Crystal record: In3Ga2AlN6 (Pmm2)

In3Ga2AlN6 was built from In3Ga2AlSb6 (Pmm2; itself made from InSb by substitution) by replacing Sb by N.

How was it computed?
Our DFT code relaxed the cell in r2SCAN, with our DFT code's soft PAW datasets, plane waves to 500 eV, Gaussian smearing of 0.02 eV. That geometry also served for the hybrid HSE06 (VASP).

Computing times, on virtual CPUs of a shared AMD EPYC server
Method | k-points | One run
r2SCAN (our DFT code) | 7×7×2 | 64 s on 1 CPU
B3PW91 (VASP) | 4×4×1 | not given
HSE06 (VASP) | 4×4×1 | not given
One run is the wall time to compute the 12-atom cell from scratch, at fixed geometry with those k-points, plus any analysis of its bands, orbitals and charges, which differs between methods.

For the thermal conductivity, force constants were fitted to randomly displaced supercells, with k-meshes of their own, for the phonons' Boltzmann equation with three-phonon, four-phonon and isotope scattering. The crystal is perfect, ordered and at its 0 K volume, and conduction and scattering by electrons are left out. With r2SCAN or PBEsol, half of about 90 measured crystals came within a fifth and nine in ten within a factor of 2, not counting the softest and most anharmonic, for which no value is given. A random alloy can conduct several times less than an ordered one, and tens of times less if its masses differ widely. A learned potential lacks long-range dipole forces, and is typically 10 to 25% from DFT.

What does the calculation predict?
Band gap (eV): r2SCAN gives 0.88, HSE06 gives 1.63
Formation energy (eV/atom): r2SCAN gives −0.472
Volume per atom (Å³): r2SCAN gives 13.17
Mean lattice thermal conductivity at 300 K (W/(m K)): r2SCAN gives 63.7

In r2SCAN the gap is direct; the valence edge is mainly N p; the conduction edge is mainly N s and In s. The machine-learned potential PET-OMat-S disagrees on the formation energy, giving −0.342 eV/atom.

What is known of its stability?
At 0 K, r2SCAN finds no imaginary vibration at the zone centre.

Where are the atoms?
data_In3Ga2AlN6
_symmetry_space_group_name_H-M 'Pmm2'
_symmetry_Int_Tables_number 25
_cell_length_a 3.326
_cell_length_b 3.326
_cell_length_c 14.284
_cell_angle_alpha 90
_cell_angle_beta 90
_cell_angle_gamma 90
loop_
_atom_site_label
_atom_site_fract_x
_atom_site_fract_y
_atom_site_fract_z
Al1 0 0 0.0064
Ga1 0 0 0.3379
Ga2 0.5 0.5 0.4873
In1 0.5 0.5 0.1695
In2 0 0 0.6558
In3 0.5 0.5 0.8432
N1 0.5 0 0.2639
N2 0 0.5 0.4126
N3 0.5 0 0.5613
N4 0 0.5 0.7494
N5 0.5 0 0.9383
N6 0 0.5 0.0745